Relaxed structures: KTaS3

In KTaS3 at 2 GPa, every K atom was replaced by H or Na. Each began in the structure of KTaS3, and the atoms and the lattice relaxed at 2 GPa within its symmetry.

KTaS3 (R3m), at 2 GPa, relaxed in AM05 (VASP):
{"group": "R3m", "cell": {"a": 6.776, "c": 8.353}, "sites": [["K", "3a", 0, 0, 0.4838], ["S", "9b", 0.009, 0.5045, 0.4812], ["Ta", "3a", 0, 0, 0.0164]]}

KTaS3 (R3m), at 2 GPa, relaxed in MS2 (VASP):
{"group": "R3m", "cell": {"a": 6.8, "c": 8.452}, "sites": [["K", "3a", 0, 0, 0.4834], ["S", "9b", 0.0098, 0.5049, 0.4791], ["Ta", "3a", 0, 0, 0.0228]]}

HTaS3 (R3m), at 2 GPa, relaxed in r2SCAN (VASP):
{"group": "R3m", "cell": {"a": 6.589, "c": 8.661}, "sites": [["H", "3a", 0, 0, 0.2746], ["S", "9b", 0.0064, 0.5032, 0.5384], ["Ta", "3a", 0, 0, 0.0538]]}

HTaS3 (R3m), at 2 GPa, relaxed in PBEsol (Quantum ESPRESSO):
{"group": "R3m", "cell": {"a": 6.525, "c": 8.636}, "sites": [["H", "3a", 0, 0, 0.2724], ["S", "9b", 0.005, 0.5025, 0.5413], ["Ta", "3a", 0, 0, 0.0473]]}

HTaS3 (R3m), at 2 GPa, relaxed in AM05 (VASP):
{"group": "R3m", "cell": {"a": 6.53, "c": 8.652}, "sites": [["H", "3a", 0, 0, 0.2718], ["S", "9b", 0.0045, 0.5023, 0.5415], ["Ta", "3a", 0, 0, 0.0473]]}

HTaS3 (R3m), at 2 GPa, relaxed in MS2 (VASP):
{"group": "R3m", "cell": {"a": 6.599, "c": 8.687}, "sites": [["H", "3a", 0, 0, 0.2813], ["S", "9b", 0.0137, 0.5069, 0.5313], ["Ta", "3a", 0, 0, 0.0685]]}

NaTaS3 (R3m), at 2 GPa, relaxed in PBEsol (Quantum ESPRESSO):
{"group": "R3m", "cell": {"a": 6.717, "c": 8.288}, "sites": [["Na", "3a", 0, 0, 0.4897], ["S", "9b", 0.013, 0.5065, 0.4788], ["Ta", "3a", 0, 0, 0.0174]]}

NaTaS3 (R3m), at 2 GPa, relaxed in AM05 (VASP):
{"group": "R3m", "cell": {"a": 6.728, "c": 8.318}, "sites": [["Na", "3a", 0, 0, 0.4937], ["S", "9b", 0.0123, 0.5061, 0.4777], ["Ta", "3a", 0, 0, 0.0168]]}

NaTaS3 (R3m), at 2 GPa, relaxed in MS2 (VASP):
{"group": "R3m", "cell": {"a": 6.738, "c": 8.502}, "sites": [["Na", "3a", 0, 0, 0.5345], ["S", "9b", 0.0129, 0.5065, 0.4657], ["Ta", "3a", 0, 0, 0.0121]]}
